Relaxed structures from a DFT study of Zn on Y's site in Y2O3 (Ia-3)

They can include metastable forms and reference structures, such as a clean host or a free molecule. Learned potentials proposed many of the starting structures, and made any amorphous part.

A periodic cell (O48Y31Zn, net moment 1 μB), relaxed in HSE06:
80
Lattice="0 0 -10.6087 0 10.6087 0 10.6087 0 0" pbc="T T T"
Y 0.031 0.028 -10.585
Y 7.958 2.311 -10.605
Y 2.647 2.963 -10.583
Y 5.297 5.291 -10.606
Y 10.597 5.297 -10.606
Y 7.96 7.625 -10.607
O 6.795 3.934 -9.565
O 1.48 6.679 -9.575
O 9.16 9.239 -9.564
O 3.765 1.28 -9.487
O 4.382 8.935 -9.328
O 9.566 1.498 -9.227
O 1.042 3.813 -9.231
O 6.318 6.83 -9.223
O 6.684 1.04 -9.13
O 3.918 4.231 -9.115
O 9.223 6.368 -9.115
O 1.494 9.573 -9.11
Y 5.274 2.611 -8.272
Y 0.033 7.973 -8.302
Y 8.312 0.002 -7.957
Y 2.304 5.292 -7.958
Y 7.612 5.297 -7.952
Zn 2.793 0.045 -7.916
Y 0.021 2.642 -7.609
Y 5.33 7.93 -7.526
O 1.415 1.033 -6.821
O 9.235 4.258 -6.802
O 3.923 6.336 -6.783
O 6.697 9.565 -6.786
O 6.369 3.83 -6.69
O 1.049 6.788 -6.693
O 9.573 9.117 -6.693
O 4.34 1.616 -6.581
O 3.76 9.276 -6.524
O 9.135 1.377 -6.353
O 1.492 3.924 -6.352
O 6.796 6.683 -6.331
Y 5.266 0.031 -5.365
Y 2.668 2.296 -5.329
Y 7.957 2.995 -5.312
Y 0.001 5.301 -5.309
Y 5.297 5.286 -5.296
Y 2.647 7.634 -5.34
Y 7.961 8.32 -5.294
Y 0.029 10.604 -5.331
O 6.79 1.378 -4.266
O 9.119 6.688 -4.26
O 1.5 9.227 -4.263
O 3.808 3.928 -4.243
O 1.036 1.482 -3.935
O 9.561 3.818 -3.926
O 4.252 6.814 -3.938
O 6.337 9.127 -3.931
O 3.916 1.024 -3.805
O 6.68 4.256 -3.812
O 1.382 6.356 -3.827
O 9.232 9.57 -3.823
Y 5.292 2.647 -3.016
Y 10.601 7.955 -3.014
Y 2.297 0.008 -2.666
Y 7.604 0.002 -2.665
Y 2.99 5.301 -2.653
Y 8.297 5.308 -2.653
Y 10.607 2.651 -2.313
Y 5.3 7.966 -2.309
O 9.23 1.043 -1.48
O 1.379 4.254 -1.482
O 6.681 6.358 -1.481
O 3.906 9.564 -1.474
O 6.338 1.501 -1.382
O 4.254 3.793 -1.365
O 9.562 6.798 -1.383
O 1.018 9.122 -1.382
O 1.491 1.382 -1.059
O 9.115 3.925 -1.049
O 3.807 6.684 -1.049
O 6.777 9.245 -1.033
Y 2.585 8.29 -0.05
Y 5.288 0.075 -0.027

A periodic cell (O48Y31Zn, charge -1), relaxed in HSE06:
80
Lattice="0 0 -10.6087 0 10.6087 0 10.6087 0 0" pbc="T T T"
Y 0.03 0.013 -10.586
Y 2.66 2.967 -10.583
Y 5.304 5.302 -10.602
Y 7.954 7.614 -10.605
Y 2.671 8.317 -10.588
Y 5.256 10.595 -10.555
O 6.793 3.918 -9.571
O 1.496 6.683 -9.565
O 9.136 9.235 -9.566
O 3.767 1.343 -9.505
O 4.351 8.99 -9.335
O 9.563 1.496 -9.226
O 1.044 3.814 -9.233
O 6.369 6.778 -9.225
O 6.686 1.038 -9.115
O 3.921 4.257 -9.115
O 9.242 6.357 -9.118
O 1.422 9.582 -9.092
Y 5.271 2.612 -8.284
Y 0.025 7.973 -8.304
Y 8.307 0.001 -7.959
Y 2.306 5.303 -7.96
Y 7.61 5.304 -7.959
Zn 2.82 10.578 -7.943
Y 0.031 2.633 -7.614
Y 5.274 7.994 -7.635
O 1.425 1.02 -6.823
O 9.244 4.251 -6.802
O 3.919 6.358 -6.805
O 6.683 9.572 -6.803
O 6.371 3.836 -6.693
O 1.043 6.794 -6.687
O 9.562 9.114 -6.691
O 4.362 1.627 -6.573
O 9.138 1.376 -6.353
O 1.497 3.925 -6.353
O 3.754 9.278 -6.425
O 6.792 6.692 -6.348
Y 5.259 0.017 -5.361
Y 2.673 2.291 -5.332
Y 7.953 2.995 -5.314
Y 0.002 5.304 -5.308
Y 5.302 5.307 -5.317
Y 2.656 7.64 -5.334
Y 7.942 8.312 -5.307
Y 0.03 10.599 -5.33
O 6.795 1.382 -4.263
O 3.81 3.932 -4.253
O 9.114 6.686 -4.263
O 1.489 9.223 -4.252
O 1.031 1.485 -3.937
O 9.56 3.815 -3.928
O 4.255 6.813 -3.939
O 6.339 9.121 -3.93
O 3.913 1.036 -3.801
O 6.682 4.264 -3.819
O 1.376 6.355 -3.819
O 9.229 9.567 -3.822
Y 5.299 2.642 -3.007
Y 10.604 7.962 -2.999
Y 2.296 0.001 -2.654
Y 7.596 0.001 -2.654
Y 2.993 5.304 -2.655
Y 8.299 5.304 -2.656
Y 10.604 2.647 -2.311
Y 5.298 7.969 -2.302
O 9.23 1.039 -1.485
O 1.375 4.256 -1.494
O 6.684 6.349 -1.492
O 3.912 9.573 -1.506
O 6.338 1.49 -1.378
O 4.256 3.8 -1.371
O 9.56 6.793 -1.384
O 1.03 9.124 -1.371
O 1.488 1.386 -1.057
O 3.81 6.677 -1.057
O 9.114 3.923 -1.048
O 6.794 9.228 -1.045
Y 7.942 2.297 -0.002
Y 0.002 5.305 -0.002

A periodic cell (O48Y31Zn, charge -2, net moment 1 μB), relaxed in HSE06:
80
Lattice="0 0 -10.6087 0 10.6087 0 10.6087 0 0" pbc="T T T"
Y 0.049 0.058 -10.586
Y 2.59 2.958 -10.558
Y 5.293 5.287 -10.589
Y 7.95 7.606 -10.592
Y 2.696 8.31 -10.585
Y 5.291 10.546 -10.553
O 3.851 1.355 -9.603
O 6.786 3.905 -9.568
O 1.499 6.697 -9.577
O 9.14 9.237 -9.569
O 4.423 8.902 -9.38
O 9.493 1.513 -9.239
O 0.989 3.918 -9.235
O 6.392 6.737 -9.216
O 6.685 1.022 -9.116
O 3.899 4.233 -9.113
O 9.248 6.361 -9.12
O 1.406 9.533 -9.137
Zn 2.306 0.584 -8.487
Y 5.278 2.597 -8.288
Y 0.033 7.972 -8.31
Y 2.296 5.306 -7.962
Y 7.616 5.296 -7.958
Y 8.314 10.606 -7.966
Y 0.049 2.62 -7.665
Y 5.269 7.991 -7.592
O 1.398 1.022 -6.758
O 9.256 4.253 -6.803
O 3.923 6.292 -6.798
O 6.726 9.568 -6.808
O 6.396 3.825 -6.699
O 1.046 6.785 -6.686
O 9.579 9.108 -6.693
O 4.401 1.647 -6.553
O 9.141 1.371 -6.362
O 1.506 3.911 -6.362
O 6.806 6.674 -6.336
O 4.003 9.055 -6.115
Y 5.282 10.606 -5.358
Y 2.694 2.271 -5.342
Y 7.969 2.985 -5.322
Y 0.012 5.29 -5.318
Y 5.31 5.278 -5.317
Y 2.69 7.589 -5.295
Y 7.955 8.303 -5.31
Y 0.032 10.589 -5.325
O 9.128 6.677 -4.268
O 1.487 9.199 -4.259
O 6.834 1.379 -4.24
O 3.819 3.908 -4.247
O 1.036 1.474 -3.944
O 9.566 3.814 -3.936
O 4.281 6.74 -3.901
O 6.39 9.101 -3.907
O 3.929 1.03 -3.799
O 6.692 4.246 -3.816
O 1.378 6.318 -3.791
O 9.246 9.557 -3.819
Y 5.306 2.622 -2.996
Y 0.011 7.957 -2.999
Y 8.299 5.304 -2.662
Y 2.311 10.592 -2.672
Y 7.614 10.596 -2.652
Y 3.013 5.271 -2.639
Y 0.001 2.645 -2.329
Y 5.311 7.946 -2.308
O 9.239 1.056 -1.496
O 1.368 4.248 -1.485
O 6.683 6.33 -1.483
O 3.929 9.552 -1.52
O 6.349 1.46 -1.382
O 4.258 3.783 -1.365
O 9.545 6.807 -1.392
O 1.043 9.131 -1.383
O 1.501 1.389 -1.133
O 9.108 3.931 -1.06
O 3.814 6.656 -1.052
O 6.817 9.207 -1.051
Y 7.928 2.299 -0.013
Y 10.606 5.331 -0.017

A periodic cell (O48Y31Zn, charge -3), relaxed in HSE06:
80
Lattice="0 0 -10.6087 0 10.6087 0 10.6087 0 0" pbc="T T T"
Y 0.075 0.06 -10.563
Y 5.279 5.279 -10.594
Y 7.95 7.601 -10.593
Y 2.697 8.322 -10.556
Y 5.337 10.553 -10.577
Y 2.581 2.906 -10.51
O 4.171 1.582 -9.955
O 6.796 3.907 -9.573
O 1.503 6.685 -9.575
O 9.123 9.228 -9.56
O 4.423 8.939 -9.365
O 9.496 1.507 -9.227
O 0.945 3.951 -9.21
O 6.384 6.745 -9.215
O 6.732 1 -9.105
O 3.891 4.275 -9.103
O 9.234 6.348 -9.129
O 1.353 9.451 -9.114
Zn 2.075 0.692 -8.511
Y 5.272 2.582 -8.341
Y 0.011 7.95 -8.297
Y 2.285 5.299 -7.96
Y 7.606 5.292 -7.961
Y 8.322 10.599 -7.956
Y 0.062 2.611 -7.656
Y 5.261 7.998 -7.59
O 9.248 4.263 -6.796
O 3.914 6.301 -6.792
O 6.724 9.558 -6.804
O 6.393 3.832 -6.703
O 1.039 6.776 -6.672
O 9.568 9.092 -6.668
O 1.329 1.006 -6.634
O 4.401 1.633 -6.582
O 9.114 1.369 -6.349
O 1.503 3.906 -6.345
O 6.797 6.672 -6.333
O 4.013 9.043 -6.087
Y 5.287 0.004 -5.366
Y 2.689 2.247 -5.352
Y 7.96 2.989 -5.329
Y 0.01 5.28 -5.31
Y 5.295 5.266 -5.326
Y 2.684 7.588 -5.288
Y 7.946 8.29 -5.303
Y 0.003 10.591 -5.282
O 6.835 1.377 -4.256
O 3.814 3.902 -4.257
O 9.122 6.665 -4.26
O 1.481 9.193 -4.243
O 1.036 1.47 -3.911
O 9.561 3.806 -3.932
O 4.28 6.734 -3.9
O 6.386 9.101 -3.913
O 3.934 1.028 -3.802
O 6.689 4.248 -3.821
O 1.372 6.315 -3.786
O 9.236 9.525 -3.793
Y 5.307 2.625 -2.986
Y 0.015 7.949 -2.984
Y 8.296 5.293 -2.657
Y 2.318 10.591 -2.661
Y 7.627 10.598 -2.658
Y 3.018 5.265 -2.628
Y 0.01 2.64 -2.319
Y 5.31 7.943 -2.311
O 9.258 1.046 -1.488
O 1.37 4.248 -1.482
O 6.684 6.326 -1.486
O 3.94 9.539 -1.526
O 6.417 1.462 -1.421
O 4.291 3.839 -1.409
O 9.541 6.803 -1.392
O 1.054 9.127 -1.375
O 1.495 1.386 -1.152
O 9.108 3.929 -1.059
O 6.846 9.191 -1.085
O 3.812 6.669 -1.044
Y 7.943 2.291 -0.009
Y 0.008 5.327 -0.015

A periodic cell (O48Y31Zn, net moment 1 μB), relaxed in HSE06:
80
Lattice="0 0 -10.6087 0 10.6087 0 10.6087 0 0" pbc="T T T"
Y 0.035 0.026 -10.588
Y 7.962 2.312 -10.606
Y 2.648 2.959 -10.581
Y 5.296 5.292 -10.604
O 6.796 3.934 -9.567
O 1.481 6.677 -9.579
O 9.165 9.238 -9.568
O 3.764 1.26 -9.48
O 4.439 8.878 -9.373
O 9.569 1.495 -9.228
O 1.043 3.813 -9.232
O 6.319 6.831 -9.221
O 6.687 1.039 -9.133
O 3.918 4.225 -9.113
O 9.224 6.368 -9.116
O 1.504 9.568 -9.113
Y 5.275 2.609 -8.271
Y 0.037 7.973 -8.304
Y 2.308 5.295 -7.96
Y 7.613 5.295 -7.953
Y 8.314 10.607 -7.961
Zn 2.783 0.06 -7.908
Y 0.02 2.643 -7.612
Y 5.332 7.927 -7.518
O 1.41 1.037 -6.82
O 9.235 4.258 -6.804
O 3.926 6.334 -6.782
O 6.699 9.562 -6.788
O 6.37 3.829 -6.69
O 1.049 6.789 -6.693
O 9.574 9.116 -6.694
O 4.342 1.62 -6.576
O 3.759 9.279 -6.533
O 9.132 1.376 -6.356
O 1.492 3.927 -6.356
O 6.801 6.679 -6.327
Y 5.265 0.028 -5.367
Y 2.666 2.299 -5.329
Y 7.957 2.994 -5.311
Y 0.002 5.301 -5.309
Y 5.299 5.284 -5.293
Y 2.648 7.636 -5.344
Y 7.963 8.319 -5.293
Y 0.028 10.605 -5.331
O 6.788 1.378 -4.268
O 9.119 6.686 -4.261
O 1.501 9.226 -4.266
O 3.808 3.927 -4.242
O 1.036 1.484 -3.936
O 9.562 3.819 -3.928
O 4.253 6.816 -3.941
O 6.337 9.124 -3.931
O 3.918 1.026 -3.807
O 6.681 4.255 -3.811
O 1.382 6.356 -3.827
O 9.234 9.57 -3.825
Y 5.295 2.647 -3.013
Y 10.6 7.955 -3.014
Y 2.298 0.008 -2.667
Y 7.609 0.004 -2.67
Y 2.988 5.298 -2.656
Y 8.297 5.306 -2.653
Y 10.608 2.651 -2.315
Y 5.298 7.966 -2.306
O 9.234 1.042 -1.48
O 1.38 4.252 -1.48
O 6.681 6.356 -1.48
O 3.905 9.568 -1.479
O 6.345 1.5 -1.384
O 4.254 3.791 -1.363
O 9.561 6.798 -1.383
O 1.018 9.122 -1.387
O 1.494 1.383 -1.06
O 9.117 3.925 -1.051
O 3.803 6.68 -1.054
O 6.782 9.247 -1.04
Y 2.584 8.284 -0.058
Y 5.295 0.072 -0.034
Y 10.598 5.297 0.001
Y 7.96 7.626 0.001

A periodic cell (O48Y31Zn, charge +1, net moment 2 μB), relaxed in HSE06:
80
Lattice="0 0 -10.6087 0 10.6087 0 10.6087 0 0" pbc="T T T"
Y 0.029 0.022 -10.589
Y 2.636 2.972 -10.578
Y 10.595 5.301 -10.607
O 6.799 3.945 -9.582
O 1.476 6.677 -9.578
O 9.156 9.237 -9.563
O 3.769 1.257 -9.376
O 4.404 8.89 -9.356
O 9.579 1.494 -9.226
O 1.048 3.819 -9.225
O 6.315 6.833 -9.224
O 6.704 1.046 -9.147
O 3.922 4.25 -9.135
O 9.213 6.363 -9.113
O 1.476 9.56 -9.117
Y 5.334 2.675 -8.39
Y 0.025 7.962 -8.305
Y 8.317 -0.001 -7.958
Y 2.303 5.304 -7.96
Y 7.619 5.305 -7.959
Zn 2.738 10.603 -7.963
Y 0.027 2.645 -7.613
Y 5.333 7.935 -7.531
O 1.482 1.048 -6.802
O 9.213 4.244 -6.805
O 3.922 6.359 -6.782
O 6.704 9.563 -6.77
O 6.317 3.776 -6.695
O 1.049 6.79 -6.693
O 9.581 9.115 -6.692
O 4.424 1.736 -6.549
O 3.77 9.357 -6.545
O 9.157 1.373 -6.355
O 1.477 3.932 -6.34
O 6.798 6.664 -6.336
Y 2.58 2.329 -5.254
Y 7.957 2.979 -5.308
Y 5.286 5.29 -5.29
Y 10.594 5.309 -5.313
Y 2.635 7.638 -5.338
Y 7.979 8.305 -5.3
Y 0.03 10.588 -5.33
Y 5.304 10.554 -5.285
O 6.776 1.356 -4.273
O 9.116 6.683 -4.257
O 1.503 9.229 -4.262
O 3.796 3.922 -4.245
O 1.021 1.488 -3.921
O 9.559 3.814 -3.93
O 4.249 6.82 -3.943
O 6.336 9.116 -3.927
O 3.907 1.031 -3.835
O 6.678 4.248 -3.822
O 1.382 6.357 -3.837
O 9.232 9.566 -3.831
Y 5.293 2.648 -3.013
Y 10.599 7.949 -3.008
Y 7.62 0.001 -2.655
Y 2.982 5.305 -2.652
Y 8.293 5.303 -2.654
Y 2.296 10.608 -2.654
Y 10.596 2.658 -2.301
Y 5.29 7.962 -2.298
O 9.231 1.04 -1.477
O 1.381 4.25 -1.475
O 6.677 6.363 -1.488
O 3.907 9.578 -1.47
O 6.334 1.493 -1.382
O 4.248 3.787 -1.367
O 9.557 6.795 -1.38
O 1.018 9.121 -1.388
O 9.116 3.926 -1.051
O 3.798 6.687 -1.062
O 1.504 1.381 -1.048
O 6.775 9.251 -1.036
Y 2.577 8.28 -0.057
Y 5.303 0.056 -0.022
Y 7.978 2.303 -0.01
Y 5.286 5.316 -0.02
Y 7.957 7.629 0

A periodic cell (O48Y31Zn, charge +3, net moment 2 μB), relaxed in DD-RSH-CAM:
80
Lattice="0 0 -10.6087 0 10.6087 0 10.6087 0 0" pbc="T T T"
Y 7.963 7.612 -10.603
O 3.66 1.317 -9.601
O 6.782 3.933 -9.537
O 1.477 6.844 -9.501
O 9.237 9.232 -9.536
O 9.498 1.527 -9.276
O 1.011 3.915 -9.272
O 6.323 6.809 -9.231
O 4.158 9.22 -9.203
O 6.631 1.054 -9.11
O 3.91 4.138 -9.133
O 9.206 6.346 -9.106
O 1.127 10.185 -8.449
Y 5.366 2.697 -8.231
Y 10.511 7.841 -8.205
Y 2.311 5.291 -7.953
Y 7.584 5.325 -7.952
Y 8.319 10.605 -7.95
Zn 3.635 10.503 -7.811
Y 10.494 2.779 -7.717
Y 5.308 7.935 -7.584
O 1.133 0.438 -7.486
O 9.206 4.279 -6.806
O 3.922 6.324 -6.792
O 6.69 9.569 -6.793
O 4.183 1.441 -6.73
O 6.351 3.8 -6.676
O 1.043 6.713 -6.667
O 9.528 9.091 -6.646
O 9.243 1.385 -6.382
O 1.469 3.763 -6.425
O 6.773 6.688 -6.352
O 3.873 9.2 -6.302
Y 7.978 2.988 -5.29
Y 0.009 5.282 -5.275
Y 5.321 5.319 -5.288
Y 2.658 7.605 -5.308
Y 7.945 8.27 -5.292
Y 5.335 10.577 -5.261
Y 2.762 2.365 -5.238
Y 10.535 10.515 -5.211
O 6.821 1.374 -4.263
O 3.833 3.925 -4.261
O 9.156 6.68 -4.25
O 1.479 9.214 -4.217
O 1.089 1.472 -4.042
O 9.559 3.813 -3.935
O 4.268 6.786 -3.922
O 6.378 9.123 -3.907
O 3.957 1.07 -3.804
O 6.703 4.253 -3.827
O 1.394 6.342 -3.817
O 9.24 9.547 -3.791
Y 5.34 2.662 -2.981
Y 0.021 7.926 -2.968
Y 2.337 0.002 -2.659
Y 7.614 0.005 -2.664
Y 3.017 5.319 -2.67
Y 8.302 5.311 -2.657
Y 10.606 2.688 -2.354
Y 5.341 7.935 -2.328
O 9.232 1.075 -1.52
O 1.368 4.295 -1.515
O 6.695 6.349 -1.47
O 3.969 9.547 -1.497
O 6.353 1.471 -1.378
O 4.248 3.833 -1.394
O 9.547 6.815 -1.376
O 1.094 9.151 -1.258
O 1.481 1.41 -1.085
O 9.139 3.939 -1.061
O 3.833 6.684 -1.045
O 6.824 9.23 -1.031
Y 10.52 0.099 -0.096
Y 2.575 3.084 -0.071
Y 2.759 8.25 -0.069
Y 7.927 2.354 -0.018
Y 5.322 5.285 -0.005
Y 10.594 5.358 -0.038
Y 5.397 10.558 -0.042

A periodic cell (O48Y31Zn, charge +2, net moment 1 μB), relaxed in DD-RSH-CAM:
80
Lattice="0 0 -10.6087 0 10.6087 0 10.6087 0 0" pbc="T T T"
Y 2.665 2.986 -10.599
O 3.856 1.381 -9.568
O 6.768 3.923 -9.563
O 1.468 6.841 -9.502
O 9.242 9.225 -9.533
O 9.524 1.528 -9.276
O 1.034 3.888 -9.253
O 6.338 6.806 -9.233
O 4.18 9.153 -9.213
O 6.693 1.038 -9.119
O 3.912 4.269 -9.135
O 9.203 6.329 -9.102
O 1.138 10.173 -8.442
Y 5.288 2.654 -8.317
Y 10.499 7.83 -8.207
Zn 3.637 0.001 -7.955
Y 8.324 0.002 -7.955
Y 2.313 5.305 -7.956
Y 7.555 5.303 -7.956
Y 10.496 2.78 -7.706
Y 5.285 7.954 -7.595
O 1.146 0.429 -7.475
O 9.204 4.281 -6.808
O 3.912 6.338 -6.777
O 6.693 9.569 -6.795
O 4.179 1.458 -6.697
O 6.336 3.805 -6.678
O 1.032 6.719 -6.658
O 9.522 9.08 -6.637
O 9.246 1.384 -6.377
O 1.469 3.766 -6.411
O 6.77 6.687 -6.351
O 3.857 9.229 -6.343
Y 7.956 2.993 -5.303
Y 0.008 5.277 -5.267
Y 5.317 5.316 -5.298
Y 2.664 7.623 -5.315
Y 7.925 8.268 -5.288
Y 5.31 10.588 -5.294
Y 2.763 2.362 -5.232
Y 10.526 10.513 -5.207
O 6.811 1.378 -4.268
O 3.831 3.922 -4.251
O 9.15 6.676 -4.247
O 1.468 9.213 -4.21
O 1.083 1.468 -4.043
O 9.557 3.811 -3.93
O 4.26 6.791 -3.922
O 6.36 9.129 -3.917
O 3.95 1.067 -3.794
O 6.7 4.252 -3.824
O 1.393 6.338 -3.811
O 9.23 9.542 -3.787
Y 5.34 2.659 -2.976
Y 0.013 7.918 -2.966
Y 2.331 0.001 -2.651
Y 7.591 -0.001 -2.651
Y 3.015 5.303 -2.652
Y 8.302 5.306 -2.652
Y 0.015 2.692 -2.337
Y 5.343 7.949 -2.327
O 9.23 1.068 -1.516
O 1.392 4.272 -1.491
O 6.699 6.355 -1.477
O 3.95 9.54 -1.51
O 6.361 1.481 -1.386
O 4.261 3.82 -1.381
O 9.559 6.796 -1.373
O 1.083 9.138 -1.26
O 1.466 1.395 -1.091
O 9.149 3.932 -1.057
O 3.829 6.688 -1.053
O 6.809 9.231 -1.033
Y 10.525 0.093 -0.097
Y 2.763 8.248 -0.068
Y 5.307 0.023 -0.011
Y 7.925 2.342 -0.013
Y 0.006 5.33 -0.033
Y 5.315 5.295 -0.003
Y 7.957 7.616 -0.003

A periodic cell (O48Y31Zn, charge +1), relaxed in DD-RSH-CAM:
80
Lattice="0 0 -10.6087 0 10.6087 0 10.6087 0 0" pbc="T T T"
Y 5.288 0.061 -10.569
Y 7.952 2.309 -10.583
Y 2.632 2.994 -10.579
Y 5.299 5.287 -10.584
Y 10.6 5.299 -10.595
Y 7.969 7.603 -10.599
O 3.74 1.357 -9.514
O 6.783 3.911 -9.545
O 1.467 6.693 -9.543
O 9.113 9.225 -9.548
O 9.55 1.48 -9.215
O 1.045 3.835 -9.208
O 6.375 6.769 -9.211
O 1.35 9.602 -9.197
O 6.67 1.04 -9.094
O 3.917 4.258 -9.089
O 9.231 6.352 -9.115
O 4.251 9.004 -9.101
Y 0.003 7.975 -8.301
Zn 2.592 0.288 -8.224
Y 5.268 2.621 -8.249
Y 7.637 5.255 -7.95
Y 2.303 5.307 -7.948
Y 8.306 10.604 -7.947
O 3.813 9.378 -7.747
Y 0.018 2.64 -7.606
Y 5.447 7.839 -7.585
O 1.416 1.051 -6.834
O 9.24 4.23 -6.779
O 6.377 3.83 -6.669
O 3.937 6.423 -6.73
O 1.027 6.761 -6.669
O 9.563 9.122 -6.677
O 6.677 9.531 -6.737
O 4.383 1.608 -6.524
O 9.139 1.366 -6.335
O 1.502 3.919 -6.343
O 6.835 6.649 -6.316
Y 5.438 0.155 -5.288
Y 2.688 2.291 -5.316
Y 7.974 3.002 -5.297
Y 5.318 5.273 -5.265
Y 10.588 5.265 -5.305
Y 7.977 8.309 -5.268
Y 0.036 10.598 -5.326
Y 2.562 7.462 -5.233
O 1.59 9.206 -4.323
O 6.823 1.385 -4.223
O 3.824 3.919 -4.211
O 9.131 6.676 -4.238
O 1.064 1.451 -3.925
O 9.557 3.813 -3.915
O 4.241 6.795 -3.894
O 6.338 9.144 -3.901
O 3.96 1.001 -3.795
O 6.688 4.243 -3.792
O 1.388 6.325 -3.82
O 9.251 9.554 -3.803
Y 5.296 2.659 -2.969
Y 10.593 7.946 -2.998
Y 2.314 0.005 -2.639
Y 3.013 5.283 -2.6
Y 8.304 5.299 -2.631
Y 7.611 10.587 -2.603
Y 0.003 2.646 -2.304
Y 5.29 7.967 -2.258
O 9.204 1.062 -1.483
O 1.381 4.255 -1.468
O 6.682 6.355 -1.466
O 4.256 3.806 -1.35
O 9.566 6.796 -1.382
O 1.035 9.117 -1.418
O 3.904 9.56 -1.374
O 6.324 1.469 -1.346
O 1.475 1.386 -1.054
O 9.122 3.919 -1.034
O 3.81 6.691 -1.012
O 6.761 9.233 -0.996
Y 10.586 0.008 -0.014
Y 2.563 8.308 -0.001

A periodic cell (O48Y31Zn, net moment 1 μB), relaxed in DD-RSH-CAM:
80
Lattice="0 0 -10.6087 0 10.6087 0 10.6087 0 0" pbc="T T T"
Y 0.03 0.028 -10.585
Y 7.96 2.309 -10.602
Y 2.648 2.967 -10.584
Y 5.298 5.292 -10.602
Y 10.597 5.295 -10.605
Y 7.959 7.619 -10.604
O 6.787 3.927 -9.562
O 1.472 6.683 -9.574
O 9.167 9.235 -9.559
O 3.78 1.286 -9.496
O 4.407 8.911 -9.354
O 9.565 1.49 -9.223
O 1.045 3.818 -9.227
O 6.327 6.816 -9.215
O 6.688 1.04 -9.139
O 3.914 4.229 -9.12
O 9.222 6.37 -9.121
O 1.502 9.569 -9.117
Y 5.272 2.609 -8.275
Y 0.034 7.974 -8.303
Y 8.315 0.002 -7.957
Y 2.301 5.293 -7.958
Y 7.608 5.295 -7.955
Zn 2.784 0.059 -7.901
Y 0.016 2.647 -7.605
Y 5.337 7.919 -7.514
O 1.407 1.044 -6.808
O 9.23 4.258 -6.793
O 3.921 6.336 -6.775
O 6.701 9.559 -6.781
O 6.37 3.835 -6.691
O 1.052 6.782 -6.696
O 9.572 9.126 -6.695
O 4.326 1.606 -6.59
O 3.776 9.266 -6.52
O 9.137 1.381 -6.356
O 1.485 3.923 -6.355
O 6.792 6.684 -6.329
Y 5.263 0.029 -5.368
Y 2.665 2.296 -5.327
Y 7.957 2.999 -5.311
Y 0.002 5.301 -5.307
Y 5.298 5.286 -5.293
Y 2.648 7.632 -5.34
Y 7.961 8.324 -5.293
Y 0.025 10.607 -5.327
O 6.782 1.383 -4.264
O 9.125 6.693 -4.257
O 1.492 9.225 -4.261
O 3.815 3.925 -4.241
O 1.037 1.477 -3.929
O 9.558 3.826 -3.921
O 4.248 6.806 -3.933
O 6.341 9.134 -3.928
O 3.912 1.029 -3.813
O 6.684 4.253 -3.817
O 1.386 6.359 -3.832
O 9.226 9.567 -3.829
Y 5.29 2.648 -3.019
Y 10.6 7.954 -3.017
Y 2.294 0.011 -2.667
Y 7.601 0.003 -2.668
Y 2.994 5.299 -2.653
Y 8.301 5.309 -2.653
Y -0.001 2.653 -2.309
Y 5.3 7.966 -2.308
O 9.226 1.048 -1.473
O 1.382 4.253 -1.475
O 6.684 6.361 -1.473
O 3.902 9.562 -1.471
O 6.344 1.498 -1.388
O 4.253 3.802 -1.368
O 9.559 6.791 -1.385
O 1.02 9.128 -1.388
O 1.484 1.385 -1.06
O 9.12 3.922 -1.051
O 3.813 6.689 -1.051
O 6.77 9.242 -1.036
Y 2.574 8.29 -0.06
Y 5.293 0.088 -0.042

A periodic cell (O48Y31Zn, charge -1), relaxed in DD-RSH-CAM:
80
Lattice="0 0 -10.6087 0 10.6087 0 10.6087 0 0" pbc="T T T"
Y 0.034 0.008 -10.585
Y 7.94 2.292 -10.607
Y 2.66 2.971 -10.584
Y 5.299 5.3 -10.6
Y 7.951 7.609 -10.604
Y 2.676 8.325 -10.578
Y 5.256 10.596 -10.554
O 6.782 3.914 -9.569
O 1.485 6.687 -9.564
O 9.144 9.229 -9.562
O 3.779 1.351 -9.51
O 4.348 9.006 -9.33
O 9.563 1.484 -9.223
O 1.046 3.822 -9.228
O 6.371 6.767 -9.223
O 6.69 1.04 -9.121
O 3.912 4.254 -9.121
O 9.239 6.359 -9.127
O 1.425 9.579 -9.096
Y 5.267 2.611 -8.287
Y 0.029 7.974 -8.309
Y 8.311 -0.001 -7.959
Y 2.301 5.307 -7.96
Y 7.601 5.304 -7.96
Zn 2.825 10.583 -7.944
Y 0.03 2.631 -7.609
Y 5.266 7.997 -7.636
O 1.428 1.025 -6.816
O 9.241 4.251 -6.793
O 3.913 6.36 -6.794
O 6.687 9.569 -6.796
O 6.374 3.846 -6.696
O 1.044 6.786 -6.688
O 9.561 9.122 -6.694
O 4.358 1.615 -6.581
O 9.145 1.378 -6.355
O 1.489 3.92 -6.357
O 6.782 6.698 -6.352
O 3.763 9.274 -6.424
Y 5.256 0.02 -5.364
Y 2.679 2.283 -5.339
Y 7.952 3.001 -5.318
Y 0.003 5.302 -5.308
Y 5.302 5.308 -5.318
Y 2.657 7.639 -5.333
Y 7.94 8.317 -5.308
Y 0.033 10.6 -5.332
O 6.789 1.387 -4.26
O 3.818 3.93 -4.251
O 9.123 6.69 -4.26
O 1.481 9.222 -4.25
O 1.036 1.476 -3.933
O 9.558 3.823 -3.923
O 4.253 6.804 -3.936
O 6.34 9.128 -3.927
O 3.908 1.038 -3.811
O 6.687 4.259 -3.827
O 1.381 6.355 -3.827
O 9.226 9.564 -3.831
Y 5.295 2.64 -3.012
Y 10.607 7.963 -3.003
Y 2.296 0.001 -2.653
Y 3.002 5.305 -2.654
Y 8.302 5.304 -2.654
Y 7.588 10.608 -2.654
Y 0 2.647 -2.304
Y 5.295 7.969 -2.297
O 9.226 1.043 -1.477
O 1.38 4.256 -1.486
O 6.686 6.35 -1.482
O 3.908 9.57 -1.496
O 6.344 1.484 -1.384
O 4.254 3.808 -1.377
O 9.559 6.785 -1.387
O 1.037 9.131 -1.375
O 1.481 1.388 -1.058
O 9.122 3.917 -1.051
O 3.817 6.682 -1.058
O 6.786 9.222 -1.049
Y 0.003 5.303 -0.002
